Relaxed structures: Ti2WAl

One point defect at a time was put into Ti2WAl: Al vacancy; W-on-Ti antisite; Al-on-W antisite. The perfect cell has 32 atoms. Its lattice was held, and the atoms relaxed.

Ti2WAl (P4/mmm), relaxed in r2SCAN+SOC:
{"group": "P4/mmm", "cell": {"a": 3.246, "c": 6.107}, "sites": [["Al", "1d", 0.5, 0.5, 0.5], ["Ti", "2g", 0, 0, 0.2371], ["W", "1c", 0.5, 0.5, 0]]}

A neutral Al vacancy in Ti2WAl (P4/mmm), 32-atom cell, relaxed in r2SCAN:
{"group": "I4/mmm", "cell": {"a": 9.192, "c": 12.198}, "sites": [["Al", "2b", 0, 0, 0.5], ["Al", "4c", 0, 0.5, 0], ["Al", "8h", 0.2462, 0.2462, 0.5], ["Ti", "16n", 0, 0.2415, 0.1285], ["Ti", "16n", 0, 0.251, 0.3674], ["W", "4d", 0, 0.5, 0.25], ["W", "4e", 0, 0, 0.2557], ["W", "8f", 0.25, 0.25, 0.25]]}

A neutral Al vacancy in Ti2WAl (P4/mmm), 32-atom cell, relaxed in PBEsol:
{"group": "I4/mmm", "cell": {"a": 9.128, "c": 12.108}, "sites": [["Al", "2b", 0, 0, 0.5], ["Al", "4c", 0, 0.5, 0], ["Al", "8h", 0.2461, 0.2461, 0.5], ["Ti", "16n", 0, 0.2417, 0.1282], ["Ti", "16n", 0, 0.2511, 0.3673], ["W", "4d", 0, 0.5, 0.25], ["W", "4e", 0, 0, 0.2551], ["W", "8f", 0.25, 0.25, 0.25]]}

A neutral Al vacancy in Ti2WAl (P4/mmm), 32-atom cell, relaxed in r2SCAN+SOC:
{"group": "I4/mmm", "cell": {"a": 9.181, "c": 12.213}, "sites": [["Al", "2b", 0, 0, 0.5], ["Al", "4c", 0, 0.5, 0], ["Al", "8h", 0.2462, 0.2462, 0.5], ["Ti", "16n", 0, 0.2414, 0.1285], ["Ti", "16n", 0, 0.2511, 0.3675], ["W", "4d", 0, 0.5, 0.25], ["W", "4e", 0, 0, 0.2558], ["W", "8f", 0.25, 0.25, 0.25]]}

A neutral W-on-Ti antisite in Ti2WAl (P4/mmm), 32-atom cell, relaxed in r2SCAN:
{"group": "I4mm", "cell": {"a": 9.192, "c": 12.198}, "sites": [["Al", "8d", 0, 0.2485, 0.2496], ["Al", "8d", 0, 0.2492, 0.7494], ["Ti", "2a", 0, 0, 0.3793], ["Ti", "2a", 0, 0, 0.617], ["Ti", "2a", 0, 0, 0.8811], ["Ti", "4b", 0, 0.5, 0.1185], ["Ti", "4b", 0, 0.5, 0.381], ["Ti", "8c", 0.249, 0.249, 0.8815], ["Ti", "8c", 0.2492, 0.2492, 0.6191], ["W", "2a", 0, 0, 0.12], ["W", "8d", 0, 0.2481, 0.0022], ["W", "8d", 0, 0.2504, 0.4991]]}

A neutral W-on-Ti antisite in Ti2WAl (P4/mmm), 32-atom cell, relaxed in PBEsol:
{"group": "I4mm", "cell": {"a": 9.128, "c": 12.108}, "sites": [["Al", "8d", 0, 0.2491, 0.2498], ["Al", "8d", 0, 0.2493, 0.7494], ["Ti", "2a", 0, 0, 0.3793], ["Ti", "2a", 0, 0, 0.6171], ["Ti", "2a", 0, 0, 0.8813], ["Ti", "4b", 0, 0.5, 0.1183], ["Ti", "4b", 0, 0.5, 0.3811], ["Ti", "8c", 0.249, 0.249, 0.8815], ["Ti", "8c", 0.2493, 0.2493, 0.619], ["W", "2a", 0, 0, 0.1203], ["W", "8d", 0, 0.2486, 0.0019], ["W", "8d", 0, 0.2502, 0.4992]]}

A neutral W-on-Ti antisite in Ti2WAl (P4/mmm), 32-atom cell, relaxed in r2SCAN+SOC:
{"group": "I4mm", "cell": {"a": 9.181, "c": 12.213}, "sites": [["Al", "8d", 0, 0.2485, 0.2496], ["Al", "8d", 0, 0.2491, 0.7494], ["Ti", "2a", 0, 0, 0.3793], ["Ti", "2a", 0, 0, 0.6171], ["Ti", "2a", 0, 0, 0.8811], ["Ti", "4b", 0, 0.5, 0.1185], ["Ti", "4b", 0, 0.5, 0.3808], ["Ti", "8c", 0.249, 0.249, 0.8814], ["Ti", "8c", 0.2491, 0.2491, 0.6191], ["W", "2a", 0, 0, 0.1201], ["W", "8d", 0, 0.2481, 0.0022], ["W", "8d", 0, 0.2504, 0.4991]]}

A neutral Al-on-W antisite in Ti2WAl (P4/mmm), 32-atom cell, relaxed in r2SCAN:
{"group": "I4/mmm", "cell": {"a": 9.192, "c": 12.198}, "sites": [["Al", "2a", 0, 0, 0], ["Al", "4d", 0, 0.5, 0.25], ["Al", "4e", 0, 0, 0.2534], ["Al", "8f", 0.25, 0.25, 0.25], ["Ti", "16n", 0, 0.2508, 0.3825], ["Ti", "16n", 0, 0.2543, 0.1208], ["W", "2b", 0, 0, 0.5], ["W", "4c", 0, 0.5, 0], ["W", "8h", 0.2463, 0.2463, 0]]}

A neutral Al-on-W antisite in Ti2WAl (P4/mmm), 32-atom cell, relaxed in PBEsol:
{"group": "I4/mmm", "cell": {"a": 9.128, "c": 12.108}, "sites": [["Al", "2a", 0, 0, 0], ["Al", "4d", 0, 0.5, 0.25], ["Al", "4e", 0, 0, 0.2527], ["Al", "8f", 0.25, 0.25, 0.25], ["Ti", "16n", 0, 0.2505, 0.3824], ["Ti", "16n", 0, 0.2546, 0.1209], ["W", "2b", 0, 0, 0.5], ["W", "4c", 0, 0.5, 0], ["W", "8h", 0.2465, 0.2465, 0]]}

A neutral Al-on-W antisite in Ti2WAl (P4/mmm), 32-atom cell, relaxed in r2SCAN+SOC:
{"group": "I4/mmm", "cell": {"a": 9.181, "c": 12.213}, "sites": [["Al", "2a", 0, 0, 0], ["Al", "4d", 0, 0.5, 0.25], ["Al", "4e", 0, 0, 0.2535], ["Al", "8f", 0.25, 0.25, 0.25], ["Ti", "16n", 0, 0.2508, 0.3824], ["Ti", "16n", 0, 0.254, 0.1208], ["W", "2b", 0, 0, 0.5], ["W", "4c", 0, 0.5, 0], ["W", "8h", 0.2465, 0.2465, 0]]}
